Computed properties of LiSrHfBiO6 (F-43m)

This crystal was derived from NaSrHfBiO6 (F-43m) by replacing Na by Li.

Method
We optimised the atoms and lattice with plane-wave PBEsol in ABINIT, keeping the symmetry. We then ran the hybrid PBE0 (VASP) and r2SCAN (GPAW) on the result. For comparison we relaxed it with the machine-learned potential PET-OMAD-S+D3(BJ).

Computing times, on virtual CPUs of a shared server
Method | k-points | One run
PBEsol (ABINIT) | 5×5×5 | 2.6 min on 6 CPUs
r2SCAN (GPAW) | 5×5×5 | not given
PBE0 (VASP) | 3×3×3 | not given
PET-OMAD-S+D3(BJ) | n/a | under 1 s on 1 CPU
One run is the wall time to compute the 10-atom cell from scratch, at fixed geometry with those k-points, plus any analysis of its bands, orbitals and charges, which differs between methods.

A machine-learned potential finds that this structure, once disturbed, distorts and gains at least 86 meV per atom. The PBE0 k-mesh misses a band edge, which was reached by a step of 0.51 eV along the PBEsol bands. Spin-orbit coupling is left out of the properties listed below, though the crystal holds Bi.

Structure
{"space_group": "F-43m (No. 216)", "abc_angstrom": [8.202, 8.202, 8.202], "angles": [90, 90, 90], "sites": [["O", "24f", 0, 0, 0.2522], ["Li", "4d", 0.25, 0.25, 0.75], ["Sr", "4c", 0.25, 0.25, 0.25], ["Hf", "4b", 0, 0, 0.5], ["Bi", "4a", 0, 0, 0]]}

Hf has 6 O at 2.03 Å; Bi has 6 O at 2.07 Å.

Stability
At 0 K, PBEsol in the program VASP finds it unstable, with imaginary vibration at the zone centre (down to 210i cm⁻¹).

Properties
Band gap (eV): PBEsol gives 1.66, PBE0 gives 4.04, r2SCAN gives 2.34
Volume per atom (Å³): PBEsol gives 13.79, PET-OMAD-S+D3(BJ) gives 13.54
Highest TO phonon at Γ (cm⁻¹): PET-OMAD-S+D3(BJ) gives 837

In PBEsol the gap is nearly direct; the valence edge is mainly O p; the conduction edge is mainly O p, Bi s and Hf d.